Crystal record: HoNi2Zn (Pnma)

The starting structure is that of GdPd2Ga (Pnma), with Gd replaced by Ho, Pd replaced by Ni, and Ga replaced by Zn.

VASP relaxed the atoms and the lattice in PBE, with PBE PAW potentials (Ni_pv, Zn, Ho_3), a 520 eV cutoff, Gaussian smearing of 0.1 eV and 4×4×5 k-points along the computed cell's own vectors. The spins are collinear and spin–orbit coupling is left out, so no moment has an orbital part. An atom's moment is the part within a sphere round it, so the atoms' moments needn't add up to the cell's.

Computing times, on virtual CPUs of a shared server
Method | k-points | Work | Runs | Total CPU time
PBE (VASP) | 4×4×5 | 1 cell of 16 atoms, relaxed | 7 | 5 h
A total includes any relaxation, mostly from another method's geometry, and further runs for band edges, spin states, other properties or references, whose cells and meshes can differ.

A machine-learned potential finds that the relaxed structure, once disturbed, distorts and gains about 48 meV per atom or more. The 4f electrons of Ho are frozen in the core, as in Ho³⁺, so no computed moment includes theirs. By Hund's rules the free ion has 10 μB, from spin and orbit together, and a crystal's field can lower that. The PBE formation energy is against the pure elements, each relaxed by the same method, and has no fitted corrections. In a test on known compounds, such values lay typically 0.05 eV per atom from measured enthalpies, and over 0.18 in one case of ten. It doesn't show whether the crystal is stable against other compounds.

Net spin moment of the 16-atom cell, without the 4f electrons of Ho: PBE gives 0.00 μB
Formation energy: PBE gives −0.365 eV/atom
Volume: PBE gives 15.92 Å³ per atom

In PBE the state given has no atom with a moment of 0.1 μB or more, and no gap or one of under 0.1 eV. Its spins started with sizes of 1.5 μB on Ni. The crystal was first relaxed from a start with parallel spins, and two other patterns of signs were then tried at that geometry. Both ended with much the same moments as the first. An order that wasn't tried may lie lower. The relaxation kept the symmetry of the atoms and their starting spins. Any distortions of under 0.02 Å were then averaged out.

The crystal is orthorhombic, Pnma (No. 62), with a = 6.969 Å, b = 6.459 Å, c = 5.658 Å. These and the sites are of the conventional cell, and the computed one has 16 atoms.

Element | Site | Position | Spin moment in PBE, without the 4f electrons of Ho (μB)
Ni | 8d | 0.1778, 0.0560, 0.4316 | 0.00
Zn | 4c | 0.3813, 1/4, 0.1669 | 0.00
Ho | 4c | 0.0290, 1/4, 0.8415 | 0.00